Relaxed structures: YPdBi2

Films of YPdBi2 were cut with (100) or (101) faces. Each has the bulk's composition, and bare surfaces. Indices refer to the conventional cell of the ordered crystal (P4/nmm). The in-plane lattice was held at the bulk's, and all atoms relaxed.

The (100) surface of YPdBi2 (P4/nmm), 9.2 Å film, relaxed in r2SCAN (VASP):
16
Lattice="4.6278 0 0 0 9.4724 0 0 0 19.8743" pbc="T T F"
Bi 2.314 8.399 5.813
Bi 0 4.98 6.474
Pd 0 0.114 6.7
Y 2.314 2.138 6.786
Pd 2.314 9.344 8.489
Bi 2.314 4.757 8.558
Y 0 7.406 8.627
Bi 0 1.619 8.995
Bi 2.314 7.853 10.879
Y 2.314 2.066 11.248
Bi 0 4.715 11.317
Pd 0 0.128 11.385
Y 0 7.335 13.089
Pd 2.314 9.358 13.174
Bi 2.314 4.493 13.401
Bi 0 1.073 14.061

The (101) surface of YPdBi2 (P4/nmm), 8.2 Å film, relaxed in r2SCAN (VASP):
16
Lattice="10.5423 0 0 0 4.6278 0 0 0 20.5852" pbc="T T F"
Bi 8.567 0 6.256
Bi 3.903 0 7.082
Pd 9.346 2.314 7.439
Y 0.783 0 8.262
Y 6.589 2.314 8.295
Bi 3.29 2.314 9.045
Pd 8.456 0 9.103
Bi 9.912 2.314 10.087
Bi 6.028 0 10.498
Bi 2.107 0 11.541
Pd 7.484 2.314 11.482
Y 9.351 0 12.29
Y 4.614 2.314 12.323
Pd 6.594 0 13.146
Bi 1.495 2.314 13.503
Bi 7.373 2.314 14.33

The (101) surface of YPdBi2 (P4/nmm), 8.2 Å film, relaxed in PBEsol (GPAW):
16
Lattice="10.3684 0 0 0 4.5774 0 0 0 20.5852" pbc="T T F"
Bi 8.305 0 6.353
Bi 4.008 0 7.171
Pd 9.227 2.289 7.476
Y 0.808 0 8.268
Y 6.467 2.289 8.31
Bi 3.183 2.289 9.128
Pd 8.345 0 9.172
Bi 9.806 2.289 10.11
Bi 5.871 0 10.475
Pd 7.332 2.289 11.413
Bi 2.125 0 11.457
Y 9.209 0 12.275
Y 4.5 2.289 12.317
Pd 6.45 0 13.109
Bi 1.3 2.289 13.414
Bi 7.372 2.289 14.232
